Computed properties of LaLuAl2O6 (P-3m1)

LaLuAl2O6 was modelled from YLuAl2O6 (P-3m1; itself made from YAlO3 by substitution) by replacing Y by La.

The geometry is from PBE (Quantum ESPRESSO, 90 Ry cutoff) under symmetry constraints. Values from the machine-learned potential MACE-MPA-0 and r2SCAN (VASP) follow a separate relaxation.

Computing times, on virtual CPUs of a shared server
Method | k-points | One run
PBE (Quantum ESPRESSO) | 9×9×2 | 4.3 min on 4 CPUs
r2SCAN (VASP) | 9×9×2 | not given
HSE03 (VASP) | 5×5×1 | not given
MACE-MPA-0 | n/a | under 1 s on 1 CPU
One run is the wall time to compute the 10-atom cell from scratch, at fixed geometry with those k-points, plus any analysis of its bands, orbitals and charges, which differs between methods.

A machine-learned potential finds that this structure, once disturbed, distorts and gains at least 94 meV per atom. PBE (Quantum ESPRESSO): With a pseudopotential that has Lu's f shell in the core, Lu's bonds to O and F come out up to 2% shorter than in all-electron runs with the same functional, and volumes up to 6% smaller. r2SCAN (VASP): With the Lu_3 pseudopotential, Lu's bonds to O and F come out up to about 1% shorter than in all-electron runs with the same functional, and volumes up to 4% smaller.

The crystal is trigonal (P-3m1). Its primitive cell in fractional coordinates:
a, b, c = 3.545, 3.545, 11.456 Å; α, β, γ = 90°, 90°, 120°
O 0.6667 0.3333 0.9187
O 0.3333 0.6667 0.3963
O 0.3333 0.6667 0.0813
O 0.6667 0.3333 0.6037
O 0 0 0.763
O 0 0 0.237
Al 0.3333 0.6667 0.2378
Al 0.6667 0.3333 0.7622
La 0 0 0.5
Lu 0 0 0

La has 6 O at 2.37 Å; Lu has 8 O at 2.25 to 2.71 Å; Al has 5 O at 1.79 to 2.05 Å.

Property | PBE | MACE-MPA-0 | r2SCAN
Band gap (eV) | 3.45 | n/a | 4.16
Formation energy (eV/atom) | −3.143 | −3.329 | −3.498
Volume per atom (Å³) | 12.46 | 12.48 | 12.23
Bulk modulus (GPa) | n/a | 151 | n/a
Harmonic-mean electron mass (m_e) | 0.394 | n/a | 0.402
Harmonic-mean hole mass (m_e) | 1.79 | n/a | 1.77

In PBE the gap is indirect.

At 0 K, MACE-MPA-0 finds it unstable, with imaginary vibration in a supercell of 40 atoms (down to 77i cm⁻¹).